Relaxed structures: CdS

Films of CdS with (110) faces were cut to different thicknesses. Each has the bulk's composition, and bare surfaces. The in-plane lattice was held at the bulk's, and all atoms relaxed.

The (110) surface of CdS (F-43m), 4.1 Å film, relaxed in PBE (Quantum ESPRESSO):
4
Lattice="5.9359 0 0 0 4.1973 0 0 0 15.0657" pbc="T T F"
S 4.237 0 6.316
Cd 3.183 2.099 7.17
Cd 0.215 0 7.895
S 1.269 2.099 8.749

The (110) surface of CdS (F-43m), 8.3 Å film, relaxed in PBE (Quantum ESPRESSO):
8
Lattice="5.9359 0 0 0 4.1973 0 0 0 19.1972" pbc="T T F"
S 4.403 0 6.287
Cd 3.233 2.099 6.942
Cd 5.832 0 8.379
S 1.372 2.099 8.634
S 4.34 0 10.563
Cd 2.864 2.099 10.818
Cd 0.265 0 12.255
S 1.435 2.099 12.911

The (110) surface of CdS (F-43m), 12.4 Å film, relaxed in PBE (Quantum ESPRESSO):
12
Lattice="5.9359 0 0 0 4.1973 0 0 0 23.3287" pbc="T T F"
S 4.457 0 6.265
Cd 3.275 2.099 6.884
Cd 5.854 0 8.39
S 1.4 2.099 8.564
S 4.383 0 10.558
Cd 2.891 2.099 10.689
Cd 5.859 0 12.64
S 1.415 2.099 12.771
S 4.368 0 14.765
Cd 2.886 2.099 14.938
Cd 0.307 0 16.445
S 1.489 2.099 17.064

The (110) surface of CdS (F-43m), 16.5 Å film, relaxed in PBE (Quantum ESPRESSO):
16
Lattice="5.9359 0 0 0 4.1973 0 0 0 27.4602" pbc="T T F"
S 4.48 0 6.235
Cd 3.295 2.099 6.844
Cd 5.87 0 8.367
S 1.418 2.099 8.522
S 4.407 0 10.538
Cd 2.917 2.099 10.637
Cd 5.871 0 12.644
S 1.421 2.099 12.708
S 4.389 0 14.752
Cd 2.903 2.099 14.817
Cd 5.885 0 16.824
S 1.44 2.099 16.922
S 4.386 0 18.938
Cd 2.902 2.099 19.093
Cd 0.328 0 20.616
S 1.512 2.099 21.225
